Relaxed structures: CoPtSi4

One point defect at a time was put into CoPtSi4: Co-on-Pt antisite; Pt interstitial. The perfect cell has 24 atoms. Its lattice was held, and the atoms relaxed.

A neutral Co-on-Pt antisite in CoPtSi4 (R-3m), 24-atom cell, relaxed in PBEsol (VASP):
{"group": "R-3m", "cell": {"a": 7.739, "c": 19.582}, "sites": [["Co", "3a", 0, 0, 0], ["Co", "3b", 0, 0, 0.5], ["Co", "9d", 0, 0.5, 0.5], ["Pt", "9e", 0, 0.5, 0], ["Si", "6c", 0, 0, 0.1259], ["Si", "6c", 0, 0, 0.3848], ["Si", "18h", 0.002, 0.501, 0.8696], ["Si", "18h", 0.0183, 0.5091, 0.6186]]}

A neutral Pt interstitial in CoPtSi4 (R-3m), 24-atom cell, relaxed in PBEsol (VASP):
{"group": "R3m", "cell": {"a": 7.739, "c": 19.582}, "sites": [["Co", "3a", 0, 0, 0.9998], ["Co", "9b", 0.0011, 0.5006, 0.0005], ["Pt", "3a", 0, 0, 0.5011], ["Pt", "3a", 0, 0, 0.7461], ["Pt", "9b", 0.1683, 0.3367, 0.8357], ["Si", "3a", 0, 0, 0.1156], ["Si", "3a", 0, 0, 0.3684], ["Si", "3a", 0, 0, 0.622], ["Si", "3a", 0, 0, 0.8883], ["Si", "9b", 0.0016, 0.5008, 0.8851], ["Si", "9b", 0.0179, 0.509, 0.1178], ["Si", "9b", 0.1673, 0.3345, 0.9638], ["Si", "9b", 0.1756, 0.3512, 0.6998]]}
